Tetragonal YCuS2 from first principles

The starting structure is a calculated one from the Alexandria database (agm002353202).

Structure relaxed by r2SCAN in our DFT code. Relaxed separately: the hybrid HSE06 (our DFT code) and PBEsol (our DFT code).

Computing times, on virtual CPUs of a shared AMD EPYC server
Method | k-points | One run
r2SCAN (our DFT code) | 6×6×9 | 80 s on 1 CPU
r2SCAN (GPAW) | 6×6×9 | not given
PBEsol (our DFT code) | 6×6×9 | 50 s on 1 CPU
MS1 (VASP) | 6×6×9 | not given
r2SCAN+D3(BJ) (our DFT code) | 6×6×9 | 34 s on 1 CPU
HSE06 (our DFT code) | 6×6×9 | 47 s on 8 CPUs
CAM-B3LYP+SOC (our DFT code) | 3×3×4 | 4.6 min on 2 CPUs
One run is the wall time to compute the 8-atom cell from scratch, at fixed geometry with those k-points, plus any analysis of its bands, orbitals and charges, which differs between methods. Semilocal runs correct the energies, forces and stresses of CAM-B3LYP+SOC (our DFT code) for a coarse k-mesh, and a single run's time leaves them out.

The formation energy's elemental references include the S8 molecule.

Property | r2SCAN | HSE06 | PBEsol
Band gap (eV) | 1.46 | 2.30 | 1.15
Formation energy (eV/atom) | −1.587 | −1.586 | −1.387
Volume per atom (Å³) | 20.51 | 20.61 | 19.83
Bulk modulus (GPa) | n/a | 80 | 85

In r2SCAN the gap is direct; the valence edge is mainly S p and Cu d; the conduction edge is mainly Y d and Cu s. CAM-B3LYP typically makes a semiconductor's gap 2.5 eV too wide. The hybrid CAM-B3LYP+SOC in our DFT code disagrees on the band gap, giving 5.14 eV.

A sample of this composition has been made, with a cell that fits Pnma (Lauxmann-Melchinger, 2006).

At 0 K, PBEsol finds no imaginary vibration at the zone centre, though local-orbital optB88-vdW in the program CP2K finds it unstable, with imaginary vibration at the zone centre (down to 71i cm⁻¹).

The crystal is tetragonal (P-421m). Its primitive cell in JSON:
{"lattice_angstrom": [[6.2467, 0.0, 0.0], [0.0, 6.2467, 0.0], [0.0, 0.0, 4.205]], "species": ["S", "S", "S", "S", "Cu", "Cu", "Y", "Y"], "fractional": [[0.3001, 0.1999, 0.7776], [0.1999, 0.6999, 0.2224], [0.6999, 0.8001, 0.7776], [0.8001, 0.3001, 0.2224], [0.0, 0.0, 0.0], [0.5, 0.5, 0.0], [0.5, 0.0, 0.2778], [0.0, 0.5, 0.7222]]}